Relaxed structures: Hf3ZrO8

In Hf3ZrO8, every O atom was replaced by S or Se. Each began in the structure of Hf3ZrO8, and the atoms and the lattice relaxed within its symmetry.

Hf3ZrS8 (Amm2), unstable to distortion according to a learned potential, relaxed in PBEsol (VASP):
{"group": "Amm2", "cell": {"a": 4.341, "b": 8.664, "c": 12.599}, "sites": [["Hf", "2b", 0.5, 0, 0.0004], ["Hf", "4d", 0, 0.2498, 0.7499], ["S", "2a", 0, 0, 0.1006], ["S", "2a", 0, 0, 0.3508], ["S", "2a", 0, 0, 0.603], ["S", "2a", 0, 0, 0.8511], ["S", "4e", 0.5, 0.2457, 0.1492], ["S", "4e", 0.5, 0.2483, 0.898], ["Zr", "2b", 0.5, 0, 0.4998]]}
